Relaxed structures: Ca2PtSn

In Ca2PtSn, every Pt atom was replaced by Pd, Ag or Au. Each began in the structure of Ca2PtSn, and the atoms and the lattice relaxed within its symmetry.

Ca2PtSn (P4/mmm), relaxed in PBEsol (our DFT code):
{"group": "P4/mmm", "cell": {"a": 3.391, "c": 8.238}, "sites": [["Ca", "2g", 0, 0, 0.21], ["Pt", "1c", 0.5, 0.5, 0], ["Sn", "1d", 0.5, 0.5, 0.5]]}

Ca2PtSn (P4/mmm), relaxed in r2SCAN+SOC (our DFT code):
{"group": "P4/mmm", "cell": {"a": 3.427, "c": 8.305}, "sites": [["Ca", "2g", 0, 0, 0.2093], ["Pt", "1c", 0.5, 0.5, 0], ["Sn", "1d", 0.5, 0.5, 0.5]]}

Ca2PtSn (P4/mmm), relaxed in OFR2 (VASP):
{"group": "P4/mmm", "cell": {"a": 3.407, "c": 8.215}, "sites": [["Ca", "2g", 0, 0, 0.2108], ["Pt", "1c", 0.5, 0.5, 0], ["Sn", "1d", 0.5, 0.5, 0.5]]}

Ca2PdSn (P4/mmm), unstable to distortion according to a learned potential, relaxed in PBEsol (our DFT code):
{"group": "P4/mmm", "cell": {"a": 3.414, "c": 8.198}, "sites": [["Ca", "2g", 0, 0, 0.2161], ["Pd", "1c", 0.5, 0.5, 0], ["Sn", "1d", 0.5, 0.5, 0.5]]}

Ca2PdSn (P4/mmm), unstable to distortion according to a learned potential, relaxed in r2SCAN+SOC (our DFT code):
{"group": "P4/mmm", "cell": {"a": 3.462, "c": 8.225}, "sites": [["Ca", "2g", 0, 0, 0.2174], ["Pd", "1c", 0.5, 0.5, 0], ["Sn", "1d", 0.5, 0.5, 0.5]]}

Ca2PdSn (P4/mmm), unstable to distortion according to a learned potential, relaxed in OFR2 (VASP):
{"group": "P4/mmm", "cell": {"a": 3.427, "c": 8.178}, "sites": [["Ca", "2g", 0, 0, 0.2175], ["Pd", "1c", 0.5, 0.5, 0], ["Sn", "1d", 0.5, 0.5, 0.5]]}

Ca2AgSn (P4/mmm), relaxed in PBEsol (our DFT code):
{"group": "P4/mmm", "cell": {"a": 3.586, "c": 7.941}, "sites": [["Ag", "1c", 0.5, 0.5, 0], ["Ca", "2g", 0, 0, 0.2356], ["Sn", "1d", 0.5, 0.5, 0.5]]}

Ca2AgSn (P4/mmm), relaxed in r2SCAN+SOC (our DFT code):
{"group": "P4/mmm", "cell": {"a": 3.639, "c": 7.987}, "sites": [["Ag", "1c", 0.5, 0.5, 0], ["Ca", "2g", 0, 0, 0.2372], ["Sn", "1d", 0.5, 0.5, 0.5]]}

Ca2AgSn (P4/mmm), relaxed in OFR2 (VASP):
{"group": "P4/mmm", "cell": {"a": 3.597, "c": 7.945}, "sites": [["Ag", "1c", 0.5, 0.5, 0], ["Ca", "2g", 0, 0, 0.2364], ["Sn", "1d", 0.5, 0.5, 0.5]]}

Ca2AuSn (P4/mmm), relaxed in PBEsol (our DFT code):
{"group": "P4/mmm", "cell": {"a": 3.551, "c": 7.909}, "sites": [["Au", "1c", 0.5, 0.5, 0], ["Ca", "2g", 0, 0, 0.228], ["Sn", "1d", 0.5, 0.5, 0.5]]}

Ca2AuSn (P4/mmm), relaxed in r2SCAN+SOC (our DFT code):
{"group": "P4/mmm", "cell": {"a": 3.583, "c": 7.977}, "sites": [["Au", "1c", 0.5, 0.5, 0], ["Ca", "2g", 0, 0, 0.2272], ["Sn", "1d", 0.5, 0.5, 0.5]]}

Ca2AuSn (P4/mmm), relaxed in OFR2 (VASP):
{"group": "P4/mmm", "cell": {"a": 3.558, "c": 7.904}, "sites": [["Au", "1c", 0.5, 0.5, 0], ["Ca", "2g", 0, 0, 0.2295], ["Sn", "1d", 0.5, 0.5, 0.5]]}
